Cd2Bi (P-6m2)

Cd2Bi was derived from In2Bi (P6/mmm) by replacing In by Cd, then relaxing it anew from a structure of space group P-6m2.

How was it computed?
Structure relaxed by PBE in the program GPAW. Relaxed separately: the machine-learned potential MACE-MPA-0.

Computing times, on virtual CPUs of a shared Intel Xeon (Granite Rapids) server
Method | k-points | One run
PBE (GPAW) | 9×9×10 | 2.2 min on 2 CPUs
r2SCAN (our DFT code) | 9×9×10 | not given
MACE-MPA-0 | n/a | under 1 s on 1 CPU
One run is the wall time to compute the 3-atom cell from scratch, at fixed geometry with those k-points, plus any analysis of its bands, orbitals and charges, which differs between methods.

A machine-learned potential finds that this structure, once disturbed, distorts and gains at least 57 meV per atom. The density of states is a broadened average over interpolated bands, and can be 20% or more from the value at the Fermi level itself. The Fermi velocity is from interpolated bands, which at times puts it 10 to 20% too low.

Where are the atoms?
The crystal is hexagonal, P-6m2 (No. 187), with a = 5.510 Å, c = 3.146 Å. Its sites are Cd 1b (0, 0, 1/2), 1c (1/3, 2/3, 0); Bi 1f (2/3, 1/3, 1/2).

What is known of its stability?
At 0 K, MACE-MPA-0 finds it unstable against strain. In PBE another structure, of space group Fmmm, lies 39 meV/atom lower.

What does the calculation predict?
Formation energy (eV/atom): PBE gives 0.123, MACE-MPA-0 gives 0.087
Volume per atom (Å³): PBE gives 27.58, MACE-MPA-0 gives 27.72
Density of states at E_F (states/eV per atom): PBE gives 0.47
Mean Fermi velocity (10⁵ m/s): PBE gives 9.3

It has no band gap in PBE, and the states at the Fermi level are mainly Bi p and Cd s.